Relaxed structures: PbCdSe2

In PbCdSe2, every Se atom was replaced by S or Te. Each began in the structure of PbCdSe2, and the atoms and the lattice relaxed within its symmetry.

PbCdSe2 (P-6m2), unstable to distortion according to a learned potential, relaxed in LDA (SIESTA):
{"group": "P-6m2", "cell": {"a": 4.216, "c": 16.441}, "sites": [["Cd", "2g", 0, 0, 0.3592], ["Pb", "2i", "2/3", "1/3", 0.1053], ["Se", "2g", 0, 0, 0.194], ["Se", "2i", "2/3", "1/3", 0.405]]}

PbCdS2 (P-6m2), unstable to distortion according to a learned potential, relaxed in r2SCAN+rVV10 (VASP):
{"group": "P-6m2", "cell": {"a": 4.169, "c": 16.611}, "sites": [["Cd", "2g", 0, 0, 0.3659], ["Pb", "2i", "2/3", "1/3", 0.1155], ["S", "2g", 0, 0, 0.1924], ["S", "2i", "2/3", "1/3", 0.3869]]}

PbCdS2 (P-6m2), unstable to distortion according to a learned potential, relaxed in rev-vdW-DF2 (VASP):
{"group": "P-6m2", "cell": {"a": 4.183, "c": 16.607}, "sites": [["Cd", "2g", 0, 0, 0.3645], ["Pb", "2i", "2/3", "1/3", 0.1145], ["S", "2g", 0, 0, 0.1925], ["S", "2i", "2/3", "1/3", 0.3922]]}

PbCdS2 (P-6m2), unstable to distortion according to a learned potential, relaxed in LDA (SIESTA):
{"group": "P-6m2", "cell": {"a": 4.063, "c": 15.852}, "sites": [["Cd", "2g", 0, 0, 0.3649], ["Pb", "2i", "2/3", "1/3", 0.1118], ["S", "2g", 0, 0, 0.199], ["S", "2i", "2/3", "1/3", 0.4046]]}

PbCdTe2 (P-6m2), unstable to distortion according to a learned potential, relaxed in r2SCAN+rVV10 (VASP):
{"group": "P-6m2", "cell": {"a": 4.534, "c": 18.585}, "sites": [["Cd", "2g", 0, 0, 0.3462], ["Pb", "2i", "2/3", "1/3", 0.0986], ["Te", "2g", 0, 0, 0.1817], ["Te", "2i", "2/3", "1/3", 0.3899]]}

PbCdTe2 (P-6m2), unstable to distortion according to a learned potential, relaxed in rev-vdW-DF2 (VASP):
{"group": "P-6m2", "cell": {"a": 4.563, "c": 18.405}, "sites": [["Cd", "2g", 0, 0, 0.3482], ["Pb", "2i", "2/3", "1/3", 0.0987], ["Te", "2g", 0, 0, 0.183], ["Te", "2i", "2/3", "1/3", 0.3944]]}

PbCdTe2 (P-6m2), unstable to distortion according to a learned potential, relaxed in LDA (SIESTA):
{"group": "P-6m2", "cell": {"a": 4.464, "c": 17.48}, "sites": [["Cd", "2g", 0, 0, 0.3515], ["Pb", "2i", "2/3", "1/3", 0.0973], ["Te", "2g", 0, 0, 0.1872], ["Te", "2i", "2/3", "1/3", 0.4]]}

PbCdS2 (P-6m2), held on the lattice of PbCdSe2, relaxed in r2SCAN+rVV10 (VASP):
{"group": "P-6m2", "cell": {"a": 4.295, "c": 17.326}, "sites": [["Cd", "2g", 0, 0, 0.35], ["Pb", "2i", "2/3", "1/3", 0.1129], ["S", "2g", 0, 0, 0.1813], ["S", "2i", "2/3", "1/3", 0.3599]]}

PbCdS2 (P-6m2), held on the lattice of PbCdSe2, relaxed in rev-vdW-DF2 (VASP):
{"group": "P-6m2", "cell": {"a": 4.319, "c": 17.259}, "sites": [["Cd", "2g", 0, 0, 0.3529], ["Pb", "2i", "2/3", "1/3", 0.1132], ["S", "2g", 0, 0, 0.183], ["S", "2i", "2/3", "1/3", 0.3673]]}

PbCdS2 (P-6m2), held on the lattice of PbCdSe2, relaxed in LDA (SIESTA):
{"group": "P-6m2", "cell": {"a": 4.215, "c": 16.442}, "sites": [["Cd", "2g", 0, 0, 0.3589], ["Pb", "2i", "2/3", "1/3", 0.1148], ["S", "2g", 0, 0, 0.192], ["S", "2i", "2/3", "1/3", 0.382]]}
